Relaxed structures: GaAlN2

One point defect at a time was put into GaAlN2: Ga vacancy (site 1 of 2); Ga interstitial. The perfect cell has 32 atoms. Its lattice was held, and the atoms relaxed.

A neutral Ga interstitial in GaAlN2 (P3m1), 32-atom cell, relaxed in PBEsol (VASP):
33
Lattice="6.2935 0 0 -3.1467 5.4503 0 0 0 10.1823" pbc="T T T"
Ga 0.535 1.508 1.161
N 4.733 0.846 2.028
N 3.178 3.616 1.969
N 0.061 3.653 2.028
Al -1.552 2.713 2.546
N 1.534 0.931 2.714
Al 0.006 5.447 2.657
Al 1.671 2.855 2.796
Al 3.083 5.301 2.796
N -1.546 2.709 4.419
N 0.057 5.417 4.538
N 1.609 2.801 4.616
N 3.099 5.382 4.616
Al 1.586 0.901 4.893
Al 4.72 0.913 5.059
Al -0.004 3.632 5.059
Al 3.215 3.594 5.101
N 1.612 0.886 6.863
N 4.75 0.937 6.907
N -0.01 3.593 6.907
N 3.232 3.584 6.909
Ga 1.614 2.737 7.413
Ga 0.065 5.413 7.433
Ga 3.157 5.409 7.413
Ga -1.544 2.708 7.606
N 1.654 2.78 9.315
N 3.139 5.353 9.315
N 0.151 5.363 9.393
N -1.573 2.725 9.534
Ga 1.701 0.835 9.607
Ga 4.781 0.877 10.089
Ga 0.057 3.596 10.089
Ga 3.152 3.63 10.122
